Relaxed structures: HfAuGa

In HfAuGa, every Hf atom was replaced by Ti or Zr. Each began in the structure of HfAuGa, and the atoms and the lattice relaxed within its symmetry.

HfAuGa (F-43m), relaxed in WC (Quantum ESPRESSO):
{"group": "F-43m", "cell": {"a": 6.208}, "sites": [["Au", "4c", 0.25, 0.25, 0.25], ["Ga", "4b", 0, 0, 0.5], ["Hf", "4a", 0, 0, 0]]}

HfAuGa (F-43m), relaxed in MS2 (VASP):
{"group": "F-43m", "cell": {"a": 6.177}, "sites": [["Au", "4c", 0.25, 0.25, 0.25], ["Ga", "4b", 0, 0, 0.5], ["Hf", "4a", 0, 0, 0]]}

HfAuGa (F-43m), relaxed in HSE06 (VASP):
{"group": "F-43m", "cell": {"a": 6.215}, "sites": [["Au", "4c", 0.25, 0.25, 0.25], ["Ga", "4b", 0, 0, 0.5], ["Hf", "4a", 0, 0, 0]]}

TiAuGa (F-43m), relaxed in PBEsol (our DFT code):
{"group": "F-43m", "cell": {"a": 6.018}, "sites": [["Au", "4c", 0.25, 0.25, 0.25], ["Ga", "4b", 0, 0, 0.5], ["Ti", "4a", 0, 0, 0]]}

TiAuGa (F-43m), relaxed in WC (Quantum ESPRESSO):
{"group": "F-43m", "cell": {"a": 6.024}, "sites": [["Au", "4c", 0.25, 0.25, 0.25], ["Ga", "4b", 0, 0, 0.5], ["Ti", "4a", 0, 0, 0]]}

TiAuGa (F-43m), relaxed in MS2 (VASP):
{"group": "F-43m", "cell": {"a": 6.023}, "sites": [["Au", "4c", 0.25, 0.25, 0.25], ["Ga", "4b", 0, 0, 0.5], ["Ti", "4a", 0, 0, 0]]}

TiAuGa (F-43m), relaxed in HSE06 (VASP):
{"group": "F-43m", "cell": {"a": 6.04}, "sites": [["Au", "4c", 0.25, 0.25, 0.25], ["Ga", "4b", 0, 0, 0.5], ["Ti", "4a", 0, 0, 0]]}

ZrAuGa (F-43m), relaxed in WC (Quantum ESPRESSO):
{"group": "F-43m", "cell": {"a": 6.231}, "sites": [["Au", "4c", 0.25, 0.25, 0.25], ["Ga", "4b", 0, 0, 0.5], ["Zr", "4a", 0, 0, 0]]}

ZrAuGa (F-43m), relaxed in MS2 (VASP):
{"group": "F-43m", "cell": {"a": 6.227}, "sites": [["Au", "4c", 0.25, 0.25, 0.25], ["Ga", "4b", 0, 0, 0.5], ["Zr", "4a", 0, 0, 0]]}

TiAuGa (F-43m), held on the lattice of HfAuGa, relaxed in r2SCAN (our DFT code):
{"group": "F-43m", "cell": {"a": 6.225}, "sites": [["Au", "4c", 0.25, 0.25, 0.25], ["Ga", "4b", 0, 0, 0.5], ["Ti", "4a", 0, 0, 0]]}

TiAuGa (F-43m), held on the lattice of HfAuGa, relaxed in PBEsol (our DFT code):
{"group": "F-43m", "cell": {"a": 6.194}, "sites": [["Au", "4c", 0.25, 0.25, 0.25], ["Ga", "4b", 0, 0, 0.5], ["Ti", "4a", 0, 0, 0]]}

TiAuGa (F-43m), held on the lattice of HfAuGa, relaxed in WC (Quantum ESPRESSO):
{"group": "F-43m", "cell": {"a": 6.209}, "sites": [["Au", "4c", 0.25, 0.25, 0.25], ["Ga", "4b", 0, 0, 0.5], ["Ti", "4a", 0, 0, 0]]}

TiAuGa (F-43m), held on the lattice of HfAuGa, relaxed in MS2 (VASP):
{"group": "F-43m", "cell": {"a": 6.177}, "sites": [["Au", "4c", 0.25, 0.25, 0.25], ["Ga", "4b", 0, 0, 0.5], ["Ti", "4a", 0, 0, 0]]}

TiAuGa (F-43m), held on the lattice of HfAuGa, relaxed in HSE06 (VASP):
{"group": "F-43m", "cell": {"a": 6.215}, "sites": [["Au", "4c", 0.25, 0.25, 0.25], ["Ga", "4b", 0, 0, 0.5], ["Ti", "4a", 0, 0, 0]]}
